Relaxed structures: GdNi4As2

Films of GdNi4As2 were cut with (001) or (100) faces. Each has the bulk's composition, and bare surfaces. The in-plane lattice was held at the bulk's, and all atoms relaxed.

GdNi4As2 (P42/mnm), spin-polarized, relaxed in r2SCAN:
{"group": "P4_2/mnm", "cell": {"a": 7.255, "c": 3.729}, "sites": [["As", "4f", 0.2188, 0.7812, 0.5], ["Gd", "2a", 0, 0, 0], ["Ni", "8i", 0.0871, 0.347, 0.5]]}

The (001) surface of GdNi4As2 (P42/mnm), 9.3 Å film, spin-polarized, relaxed in PBEsol:
35
Lattice="7.1781 0 0 0 7.1781 0 0 0 20.4532" pbc="T T F"
Gd 0 0 6.436
As 2 2 6.379
As 5.178 5.178 6.379
Ni 4.166 1.13 6.714
Ni 6.048 3.012 6.714
Ni 1.13 4.166 6.714
Ni 3.012 6.048 6.714
Gd 3.589 3.589 8.258
Ni 2.445 0.646 8.378
As 5.653 1.525 8.383
Ni 0.646 2.445 8.378
Ni 6.533 4.733 8.378
As 1.525 5.653 8.383
Ni 4.733 6.533 8.378
Gd 0 0 10.227
Ni 4.223 1.091 10.227
As 2.045 2.045 10.227
Ni 6.087 2.955 10.227
Ni 1.091 4.223 10.227
As 5.133 5.133 10.227
Ni 2.955 6.087 10.227
Ni 2.445 0.646 12.075
As 5.653 1.525 12.07
Ni 0.646 2.445 12.075
Ni 6.533 4.733 12.075
As 1.525 5.653 12.07
Ni 4.733 6.533 12.075
Gd 3.589 3.589 12.195
Ni 4.166 1.13 13.739
Ni 6.048 3.012 13.739
Ni 1.13 4.166 13.739
Ni 3.012 6.048 13.739
Gd 0 0 14.017
As 2 2 14.074
As 5.178 5.178 14.074

The (001) surface of GdNi4As2 (P42/mnm), 9.3 Å film, spin-polarized, relaxed in r2SCAN:
35
Lattice="7.2544 0 0 0 7.2544 0 0 0 20.4532" pbc="T T F"
Gd 0 0 6.433
As 2.015 2.015 6.372
As 5.24 5.24 6.372
Ni 4.186 1.147 6.74
Ni 6.108 3.068 6.74
Ni 1.147 4.186 6.74
Ni 3.068 6.108 6.74
Gd 3.627 3.627 8.242
Ni 2.453 0.637 8.38
As 5.705 1.549 8.38
Ni 0.637 2.453 8.38
Ni 6.617 4.801 8.38
As 1.549 5.705 8.38
Ni 4.801 6.617 8.38
Gd 0 0 10.227
Ni 4.256 1.106 10.227
As 2.062 2.062 10.227
Ni 6.148 2.999 10.227
Ni 1.106 4.256 10.227
As 5.192 5.192 10.227
Ni 2.999 6.148 10.227
Ni 2.453 0.637 12.073
As 5.705 1.549 12.074
Ni 0.637 2.453 12.073
Ni 6.617 4.801 12.073
As 1.549 5.705 12.074
Ni 4.801 6.617 12.073
Gd 3.627 3.627 12.211
Ni 4.186 1.147 13.713
Ni 6.108 3.068 13.713
Ni 1.147 4.186 13.713
Ni 3.068 6.108 13.713
Gd 0 0 14.02
As 2.015 2.015 14.081
As 5.24 5.24 14.081

The (100) surface of GdNi4As2 (P42/mnm), 14.4 Å film, spin-polarized, relaxed in PBEsol:
28
Lattice="7.1781 0 0 0 3.7266 0 0 0 26.8972" pbc="T T F"
As 5.594 0 6.416
Ni 6.579 1.863 7.193
Ni 0.918 0 7.598
Gd 3.619 1.863 7.845
Ni 5.949 0 8.756
Ni 0.613 1.863 9.253
As 2.055 0 9.565
As 5.53 1.863 10.105
Ni 4.171 0 10.582
Ni 2.476 1.863 11
Gd 7.167 0 11.641
Ni 4.652 1.863 12.311
Ni 2.947 0 12.773
As 1.565 1.863 13.208
As 5.154 0 13.689
Ni 6.536 1.863 14.124
Ni 1.063 0 14.586
Gd 3.578 1.863 15.256
Ni 6.065 0 15.897
Ni 0.582 1.863 16.315
As 1.941 0 16.792
As 5.644 1.863 17.332
Ni 4.203 0 17.644
Ni 2.36 1.863 18.141
Gd 0.029 0 19.052
Ni 4.507 1.863 19.299
Ni 2.99 0 19.704
As 2.005 1.863 20.481

The (100) surface of GdNi4As2 (P42/mnm), 14.4 Å film, spin-polarized, relaxed in r2SCAN:
28
Lattice="7.2544 0 0 0 3.729 0 0 0 26.8972" pbc="T T F"
As 5.654 0 6.348
Ni 6.653 1.864 7.147
Ni 0.908 0 7.559
Gd 3.699 1.864 7.79
Ni 6.01 0 8.71
Ni 0.615 1.864 9.216
As 2.069 0 9.515
As 5.584 1.864 10.076
Ni 4.189 0 10.532
Ni 2.497 1.864 10.987
Gd 7.247 0 11.621
Ni 4.705 1.864 12.288
Ni 2.989 0 12.77
As 1.589 1.864 13.212
As 5.216 0 13.685
Ni 6.617 1.864 14.128
Ni 1.078 0 14.61
Gd 3.62 1.864 15.276
Ni 6.124 0 15.91
Ni 0.562 1.864 16.365
As 1.957 0 16.821
As 5.696 1.864 17.382
Ni 4.242 0 17.681
Ni 2.382 1.864 18.188
Gd 0.072 0 19.107
Ni 4.535 1.864 19.338
Ni 3.025 0 19.75
As 2.027 1.864 20.549
